Relaxed structures: Cd4ZnSTe4

In Cd4ZnSTe4, one Te atom in 12 (site 2 of 4) was replaced by As, Br or Bi. All runs used one cell of 30 atoms, in which the atoms and the lattice relaxed.

Cd4ZnSTe4 (Cm), relaxed in r2SCAN (our DFT code):
{"group": "Cm", "cell": {"a": 7.75, "b": 4.474, "c": 18.521, "beta": 98.04}, "sites": [["Cd", "2a", 0.0019, 0, 0.0062], ["Cd", "2a", 0.0981, 0.5, 0.7938], ["Cd", "2a", 0.2976, 0.5, 0.3927], ["Cd", "2a", 0.4063, 0, 0.2185], ["S", "2a", 0.4523, 0, 0.357], ["Te", "2a", 0.0534, 0, 0.1599], ["Te", "2a", 0.1489, 0.5, 0.9476], ["Te", "2a", 0.2453, 0, 0.7355], ["Te", "2a", 0.3492, 0.5, 0.5476], ["Zn", "2a", 0.1971, 0, 0.5912]]}

Cd4ZnSTe4 (Cm), relaxed in PBEsol (our DFT code):
{"group": "Cm", "cell": {"a": 7.676, "b": 4.431, "c": 18.337, "beta": 98.06}, "sites": [["Cd", "2a", 0.0937, 0.5, 0.7815], ["Cd", "2a", 0.2025, 0, 0.6076], ["Cd", "2a", 0.4018, 0, 0.206], ["Cd", "2a", 0.4981, 0.5, 0.9938], ["S", "2a", 0.0476, 0.5, 0.6428], ["Te", "2a", 0.1509, 0, 0.4524], ["Te", "2a", 0.2547, 0.5, 0.2644], ["Te", "2a", 0.351, 0, 0.0524], ["Te", "2a", 0.4466, 0.5, 0.8402], ["Zn", "2a", 0.303, 0.5, 0.409]]}

Cd4ZnSTe4 (Cm), relaxed in HSE06 (our DFT code):
{"group": "Cm", "cell": {"a": 7.765, "b": 4.483, "c": 18.554, "beta": 98.02}, "sites": [["Cd", "2a", 0.002, 0, 0.006], ["Cd", "2a", 0.098, 0.5, 0.7942], ["Cd", "2a", 0.2976, 0.5, 0.3927], ["Cd", "2a", 0.406, 0, 0.2179], ["S", "2a", 0.4521, 0, 0.3563], ["Te", "2a", 0.0532, 0, 0.1597], ["Te", "2a", 0.1493, 0.5, 0.9479], ["Te", "2a", 0.2455, 0, 0.7364], ["Te", "2a", 0.3492, 0.5, 0.5474], ["Zn", "2a", 0.1972, 0, 0.5916]]}

Cd4ZnSTe4 (Cm), relaxed in LDA (CP2K):
{"group": "Cm", "cell": {"a": 7.633, "b": 4.406, "c": 18.225, "beta": 98.06}, "sites": [["Cd", "2a", 0.0018, 0, 0.0062], ["Cd", "2a", 0.0981, 0.5, 0.7939], ["Cd", "2a", 0.2975, 0.5, 0.3927], ["Cd", "2a", 0.4062, 0, 0.2184], ["S", "2a", 0.4524, 0, 0.3574], ["Te", "2a", 0.0533, 0, 0.1598], ["Te", "2a", 0.1488, 0.5, 0.9476], ["Te", "2a", 0.2451, 0, 0.7353], ["Te", "2a", 0.3495, 0.5, 0.5478], ["Zn", "2a", 0.1973, 0, 0.5908]]}

As substituting for Te (site 2 of 4) in Cd4ZnSTe4 (Cm), 1 in 12, relaxed in r2SCAN (our DFT code):
30
Lattice="0 7.6704 -0.0027 -6.6543 3.8352 -0.0013 0 -2.5631 18.3786" pbc="T T T"
Cd 0 -0.002 0.138
Cd -2.218 3.833 0.137
Cd -4.436 7.669 0.127
Te -0.004 -0.004 2.938
Te -2.214 3.831 2.936
Te -4.436 7.674 2.929
Cd -4.436 2.567 4.079
Cd -6.645 6.391 4.077
Cd -2.227 6.391 4.077
S -4.436 2.552 6.585
S -0.003 2.557 6.584
S -2.215 6.392 6.583
Cd -2.217 1.279 7.268
Cd -0.001 5.114 7.266
Cd -4.436 5.112 7.448
Te -2.218 1.275 10.095
As -4.436 5.109 10.061
Te 0 5.11 10.093
Zn -6.476 3.937 10.743
Zn -2.397 3.937 10.743
Zn -4.436 7.465 10.741
Te -6.653 3.829 13.449
Te -2.22 3.829 13.449
Te -4.436 7.661 13.447
Cd -4.436 2.559 14.563
Cd -6.649 6.385 14.562
Cd -2.223 6.385 14.562
Te -4.436 2.543 17.387
Te -0.003 2.547 17.386
Te -2.216 6.382 17.385

As substituting for Te (site 2 of 4) in Cd4ZnSTe4 (Cm), 1 in 12, relaxed in PBEsol (our DFT code):
30
Lattice="0 7.6029 -0.0026 -6.5937 3.8014 -0.0013 0 -2.5405 18.1658" pbc="T T T"
Cd -0.001 0 0.134
Cd -2.197 3.801 0.133
Cd -4.396 7.604 0.124
Te -0.004 -0.005 2.906
Te -2.194 3.796 2.904
Te -4.396 7.604 2.897
Cd -4.396 2.54 4.033
Cd -6.586 6.333 4.031
Cd -2.206 6.333 4.031
S -4.396 2.528 6.518
S -0.001 2.531 6.518
S -2.197 6.332 6.516
Cd -2.198 1.264 7.188
Cd 0 5.066 7.187
Cd -4.396 5.066 7.351
As -4.396 5.065 9.946
Te -2.197 1.264 9.989
Te 0 5.065 9.987
Zn -6.425 3.897 10.609
Zn -2.367 3.897 10.609
Zn -4.396 7.408 10.607
Te 0 -0.005 13.291
Te -2.198 3.797 13.289
Te -4.396 7.6 13.287
Cd -4.396 2.54 14.393
Cd -6.587 6.331 14.389
Cd -2.204 6.331 14.389
Te -4.396 2.523 17.185
Te -0.002 2.527 17.183
Te -2.196 6.328 17.181

As substituting for Te (site 2 of 4) in Cd4ZnSTe4 (Cm), 1 in 12, relaxed in HSE06 (our DFT code):
30
Lattice="0 7.6873 0.0003 -6.6597 3.8436 0.0001 0 -2.5617 18.4389" pbc="T T T"
Cd 0 -0.001 0.137
Cd -2.22 3.843 0.137
Cd -4.44 7.687 0.132
Te -0.003 -0.002 2.941
Te -2.217 3.842 2.941
Te -4.44 7.691 2.937
Cd -4.44 2.569 4.083
Cd -6.653 6.404 4.084
Cd -2.227 6.404 4.084
S -4.44 2.557 6.591
S -0.005 2.566 6.591
S -2.215 6.41 6.592
Cd -2.22 1.282 7.288
Cd 0 5.126 7.288
Cd -4.44 5.125 7.461
Te -2.22 1.282 10.121
As -4.44 5.125 10.078
Te 0 5.126 10.122
Zn -6.484 3.947 10.794
Zn -2.396 3.947 10.794
Zn -4.44 7.485 10.794
Te 0.001 0 13.511
Te -2.22 3.843 13.511
Te -4.44 7.687 13.511
Cd -4.44 2.57 14.626
Cd -6.653 6.402 14.626
Cd -2.226 6.402 14.626
Te -4.44 2.56 17.453
Te -0.002 2.564 17.453
Te -2.218 6.407 17.453

As substituting for Te (site 2 of 4) in Cd4ZnSTe4 (Cm), 1 in 12, relaxed in LDA (CP2K):
30
Lattice="0 7.5622 -0.0026 -6.5562 3.7811 -0.0013 0 -2.5269 18.0541" pbc="T T T"
Cd 0 0 0.132
Cd -2.185 3.781 0.131
Cd -4.371 7.563 0.122
Te -0.004 -0.005 2.89
Te -2.181 3.776 2.888
Te -4.371 7.565 2.881
Cd -4.371 2.528 4.008
Cd -6.547 6.298 4.006
Cd -2.194 6.298 4.006
S -4.371 2.518 6.483
S 0 2.517 6.483
S -2.186 6.298 6.481
Cd -2.184 1.257 7.144
Cd -0.001 5.038 7.143
Cd -4.371 5.035 7.319
Te -2.185 1.257 9.93
As -4.371 5.037 9.894
Te 0 5.038 9.928
Zn -6.393 3.873 10.538
Zn -2.349 3.873 10.538
Zn -4.371 7.371 10.536
Te -6.555 3.779 13.201
Te -2.186 3.779 13.201
Te -4.371 7.558 13.199
Cd -4.371 2.525 14.299
Cd -6.551 6.298 14.299
Cd -2.19 6.298 14.299
Te -4.371 2.51 17.079
Te -0.002 2.514 17.078
Te -2.183 6.295 17.076

Br substituting for Te (site 2 of 4) in Cd4ZnSTe4 (Cm), 1 in 12, relaxed in r2SCAN (our DFT code):
30
Lattice="-0.0002 7.8627 0.0047 -6.722 3.9316 0.0023 0.0004 -2.6098 18.3082" pbc="T T T"
Cd -0.029 -0.003 0.15
Cd -4.497 7.872 0.133
Cd -2.243 3.928 0.152
Te -0.027 -0.002 2.965
Te -2.245 3.93 2.967
Te -4.497 7.862 2.951
Cd -4.497 2.605 4.002
Cd -0.004 2.603 4.034
Cd -2.268 6.535 4.036
S -4.497 2.601 6.549
S -6.717 6.52 6.585
S -2.277 6.52 6.585
Cd -2.26 1.278 7.029
Cd -4.497 5.184 7.018
Cd -0.012 5.209 7.032
Te -2.204 1.362 9.972
Br -4.496 4.952 10.032
Te -0.066 5.293 9.975
Zn -0.102 -0.058 10.871
Zn -2.168 3.873 10.874
Zn -4.496 8.449 11.004
Te -6.692 3.993 13.493
Te -2.298 3.993 13.494
Te -4.496 7.885 13.529
Cd -4.495 2.626 14.613
Cd -0.069 2.668 14.558
Cd -2.199 6.6 14.56
Te -4.496 2.642 17.414
Te -0.017 2.653 17.373
Te -2.253 6.584 17.375

Br substituting for Te (site 2 of 4) in Cd4ZnSTe4 (Cm), 1 in 12, relaxed in PBEsol (our DFT code) (doubtful: this method may have relaxed the cell to another structure than the given one):
30
Lattice="-0.0003 7.7247 -0.0001 -6.6718 3.8626 0 -0.0001 -2.5752 18.1411" pbc="T T T"
Cd -2.235 3.863 0.15
Cd -4.464 7.729 0.125
Cd -0.02 0 0.15
Te -0.021 0.003 2.936
Te -2.231 3.865 2.936
Te -4.462 7.734 2.917
Cd -4.462 2.579 3.983
Cd -0.004 2.576 3.991
Cd -2.249 6.439 3.991
S -4.462 2.586 6.509
S -6.67 6.43 6.518
S -2.253 6.43 6.518
Cd -2.239 1.286 6.992
Cd -4.462 5.141 6.957
Cd -0.013 5.148 6.992
Te -2.22 1.305 9.878
Te -0.035 5.168 9.878
Br -4.466 5.081 9.99
Zn -0.096 -0.048 10.765
Zn -2.157 3.813 10.766
Zn -4.464 7.979 10.807
Te -6.65 3.889 13.368
Te -2.277 3.889 13.368
Te -4.464 7.696 13.384
Cd -4.464 2.544 14.449
Cd -0.06 2.598 14.432
Cd -2.196 6.461 14.432
Te -4.464 2.572 17.23
Te -0.021 2.583 17.216
Te -2.235 6.445 17.216

Br substituting for Te (site 2 of 4) in Cd4ZnSTe4 (Cm), 1 in 12, relaxed in HSE06 (our DFT code):
30
Lattice="0.0005 7.8878 0.0072 -6.7325 3.9435 0.0047 -0.0031 -2.6125 18.3743" pbc="T T T"
Cd -0.027 -0.001 0.143
Cd -2.245 3.943 0.147
Cd -4.503 7.899 0.135
Te -0.021 -0.002 2.959
Te -2.251 3.942 2.963
Te -4.503 7.882 2.954
Cd -4.502 2.605 4
Cd -0.009 2.609 4.028
Cd -2.263 6.553 4.03
S -4.504 2.605 6.547
S -6.732 6.542 6.582
S -2.275 6.542 6.581
Cd -4.503 5.2 7.002
Cd -2.264 1.281 7.057
Cd -0.01 5.225 7.06
Te -2.208 1.369 10.016
Te -0.071 5.312 10.019
Br -4.505 4.934 10.085
Zn -0.105 -0.06 10.934
Zn -2.177 3.887 10.935
Zn -4.505 8.494 11.073
Te -6.714 4.013 13.576
Te -2.303 4.015 13.57
Te -4.507 7.932 13.615
Cd -0.07 2.685 14.625
Cd -2.213 6.626 14.631
Cd -4.507 2.654 14.687
Te -0.019 2.671 17.443
Te -2.26 6.614 17.448
Te -4.505 2.663 17.488

Br substituting for Te (site 2 of 4) in Cd4ZnSTe4 (Cm), 1 in 12, relaxed in LDA (CP2K) (doubtful: this method may have relaxed the cell to another structure than the given one):
30
Lattice="0.0002 7.6661 -0.0007 -6.64 3.8328 -0.0003 -0.0003 -2.5571 18.0201" pbc="T T T"
Cd -0.016 0.002 0.148
Cd -2.226 3.835 0.148
Cd -4.441 7.67 0.122
Te -0.019 0.005 2.917
Te -2.22 3.838 2.916
Te -4.439 7.68 2.897
Cd -4.439 2.567 3.961
Cd -0.001 2.562 3.962
Cd -2.237 6.395 3.962
S -4.44 2.574 6.478
S -0.001 2.557 6.48
S -2.239 6.39 6.479
Cd -4.44 5.117 6.935
Cd -2.227 1.286 6.954
Cd -0.014 5.119 6.954
Te -2.226 1.284 9.818
Te -0.021 5.117 9.817
Br -4.444 5.105 9.95
Zn -0.112 -0.052 10.69
Zn -2.135 3.782 10.69
Zn -4.443 7.81 10.697
Te -6.622 3.854 13.273
Te -2.265 3.855 13.272
Te -4.444 7.629 13.276
Cd -4.444 2.518 14.337
Cd -0.055 2.578 14.332
Cd -2.193 6.411 14.332
Te -4.442 2.548 17.106
Te -0.021 2.559 17.101
Te -2.222 6.392 17.101

Bi substituting for Te (site 2 of 4) in Cd4ZnSTe4 (Cm), 1 in 12, relaxed in r2SCAN (our DFT code):
30
Lattice="0 7.7481 -0.0059 -6.7099 3.874 -0.003 0 -2.5967 18.4449" pbc="T T T"
Cd -6.708 3.873 0.115
Cd -2.239 3.873 0.115
Cd -4.473 7.742 0.133
Te -6.699 3.878 2.925
Te -2.247 3.878 2.925
Te -4.473 7.735 2.937
Cd -4.473 2.572 4.022
Cd -0.017 2.587 4.02
Cd -2.22 6.461 4.017
S -4.473 2.546 6.548
S -0.032 2.597 6.546
S -2.205 6.471 6.543
Cd -2.237 1.289 7.217
Cd 0 5.163 7.214
Cd -4.473 5.167 7.262
Te -2.235 1.283 10.096
Bi -4.473 5.156 10.096
Te -0.001 5.157 10.093
Zn -0.01 -0.016 10.919
Zn -2.226 3.858 10.916
Zn -4.473 7.754 10.908
Te -0.022 -0.023 13.58
Te -2.215 3.851 13.577
Te -4.473 7.758 13.57
Cd -4.473 2.597 14.659
Cd -6.686 6.433 14.664
Cd -2.26 6.433 14.664
Te -4.473 2.571 17.474
Te -6.705 6.436 17.48
Te -2.242 6.436 17.48

Bi substituting for Te (site 2 of 4) in Cd4ZnSTe4 (Cm), 1 in 12, relaxed in PBEsol (our DFT code):
30
Lattice="0 7.6755 -0.005 -6.6492 3.8377 -0.0025 0 -2.5703 18.239" pbc="T T T"
Cd -6.648 3.836 0.114
Cd -2.218 3.836 0.114
Cd -4.433 7.671 0.133
Te -6.639 3.842 2.895
Te -2.227 3.842 2.895
Te -4.433 7.663 2.908
Cd -4.433 2.549 3.982
Cd -0.016 2.563 3.98
Cd -2.2 6.401 3.977
S -4.433 2.524 6.483
S -0.028 2.57 6.482
S -2.189 6.407 6.479
Cd -2.217 1.275 7.139
Cd 0 5.113 7.136
Cd -4.433 5.115 7.18
Te -2.216 1.273 9.982
Bi -4.433 5.109 9.997
Te -0.001 5.111 9.98
Zn -0.017 -0.017 10.783
Zn -2.199 3.821 10.78
Zn -4.433 7.69 10.773
Te -0.021 -0.02 13.425
Te -2.195 3.818 13.422
Te -4.433 7.689 13.416
Cd -4.433 2.576 14.493
Cd -6.626 6.376 14.497
Cd -2.24 6.376 14.497
Te -4.433 2.549 17.281
Te -6.644 6.378 17.285
Te -2.222 6.378 17.285

Bi substituting for Te (site 2 of 4) in Cd4ZnSTe4 (Cm), 1 in 12, relaxed in HSE06 (our DFT code):
30
Lattice="0 7.7589 -0.0009 -6.7178 3.8794 -0.0005 0 -2.5883 18.5123" pbc="T T T"
Cd -6.716 3.88 0.117
Cd -2.242 3.88 0.117
Cd -4.479 7.756 0.135
Te -6.708 3.886 2.932
Te -2.249 3.886 2.932
Te -4.479 7.747 2.945
Cd -4.479 2.575 4.02
Cd -0.016 2.592 4.021
Cd -2.223 6.472 4.02
S -4.479 2.551 6.553
S -0.033 2.605 6.553
S -2.207 6.485 6.553
Cd -2.24 1.294 7.229
Cd 0 5.173 7.229
Cd -4.479 5.174 7.278
Te -2.239 1.292 10.121
Bi -4.479 5.171 10.115
Te 0 5.172 10.121
Zn -0.015 -0.011 10.987
Zn -2.224 3.869 10.987
Zn -4.479 7.774 10.985
Te -0.019 -0.012 13.652
Te -2.221 3.867 13.651
Te -4.479 7.775 13.65
Cd -4.479 2.605 14.733
Cd -6.698 6.452 14.739
Cd -2.259 6.452 14.739
Te -4.479 2.589 17.55
Te -6.713 6.461 17.557
Te -2.244 6.461 17.557

Bi substituting for Te (site 2 of 4) in Cd4ZnSTe4 (Cm), 1 in 12, relaxed in LDA (CP2K):
30
Lattice="0 7.6285 -0.0051 -6.61 3.8142 -0.0025 0 -2.5548 18.1188" pbc="T T T"
Cd -6.608 3.812 0.112
Cd -2.205 3.812 0.112
Cd -4.407 7.623 0.13
Te -6.601 3.817 2.877
Te -2.213 3.817 2.877
Te -4.407 7.616 2.89
Cd -4.407 2.534 3.96
Cd -0.015 2.546 3.957
Cd -2.189 6.36 3.955
S -4.407 2.514 6.45
S -0.023 2.551 6.448
S -2.181 6.365 6.445
Cd -2.204 1.267 7.108
Cd -4.407 5.085 7.145
Cd 0.001 5.081 7.105
Te -2.203 1.267 9.927
Bi -4.407 5.08 9.935
Te 0 5.081 9.925
Zn -0.007 -0.008 10.695
Zn -2.196 3.807 10.692
Zn -4.407 7.634 10.689
Te -0.02 -0.02 13.325
Te -2.183 3.794 13.323
Te -4.407 7.639 13.318
Cd -4.407 2.558 14.391
Cd -6.589 6.337 14.395
Cd -2.224 6.337 14.395
Te -4.407 2.532 17.165
Te -6.605 6.338 17.169
Te -2.209 6.338 17.169
